Computed properties of Ti6PtPd (Pm-3)

The starting structure is a calculated one from the Open Quantum Materials Database.

Our DFT code relaxed the cell in r2SCAN, with our DFT code's soft PAW datasets, plane waves to 500 eV, Gaussian smearing of 0.1 eV. A copy was also relaxed with the hybrid HSE06 (our DFT code).

Computing times, on virtual CPUs of a shared AMD EPYC server
Method | k-points | One run
r2SCAN (our DFT code) | 8×8×8 | 50 s on 1 CPU
SCAN+rVV10 (VASP) | 8×8×8 | not given
r2SCAN+SOC (our DFT code) | 8×8×8 | 2.1 min on 1 CPU
HSE06 (our DFT code) | 7×7×7 | 53 s on 6 CPUs
One run is the wall time to compute the 8-atom cell from scratch, at fixed geometry with those k-points, plus any analysis of its bands, orbitals and charges, which differs between methods.

The resistivity is only the part that phonons cause in a perfect, ordered crystal, by the Boltzmann equation with harmonic phonons and no thermal expansion. In tests, half of 74 compounds measured 1.1 to 2 times r2SCAN's value, or 1.2 to 2.1 times PBEsol's, in part from their defects. A quarter measured more, carbides often several times as much, and a few about a third less than was computed. Spin-orbit coupling is left out, and can matter with Pt: in tests with Ta, W, Re, Ir and Pt, leaving it out put the resistivity 4 to 36% low. With a mean free path under about 3 nm a real metal's resistivity begins to saturate. That is left out, and may be why PBEsol puts titanium's and vanadium's about 25% high. Vanadium's is 60% high in r2SCAN, which makes its coupling too strong. HSE06 tends to make a metal's bands too wide and its moments too large, so a GGA is often nearer to measurement.

The crystal is cubic (Pm-3). Its primitive cell in JSON:
{"lattice_angstrom": [[5.0321, 0.0, 0.0], [0.0, 5.0321, 0.0], [0.0, 0.0, 5.0321]], "species": ["Ti", "Ti", "Ti", "Ti", "Ti", "Ti", "Pd", "Pt"], "fractional": [[0.2521, 0.0, 0.5], [0.7479, 0.0, 0.5], [0.5, 0.2521, 0.0], [0.5, 0.7479, 0.0], [0.0, 0.5, 0.2521], [0.0, 0.5, 0.7479], [0.0, 0.0, 0.0], [0.5, 0.5, 0.5]]}

Method | Formation energy (eV/atom) | Volume per atom (Å³) | Resistivity from phonons at 300 K (mean over directions), in μΩ cm
r2SCAN | −0.522 | 15.93 | 86.7
HSE06 | −0.527 | 15.83 | n/a

It has no band gap in r2SCAN, and the states at the Fermi level are mainly Ti d. It has none in HSE06 either. The force field EAM disagrees on the volume per atom, giving 17.36 Å³. SCAN+rVV10 in the program VASP disagrees on the formation energy, giving −0.659 eV/atom.

At 0 K, r2SCAN finds no imaginary vibration in a supercell of 64 atoms.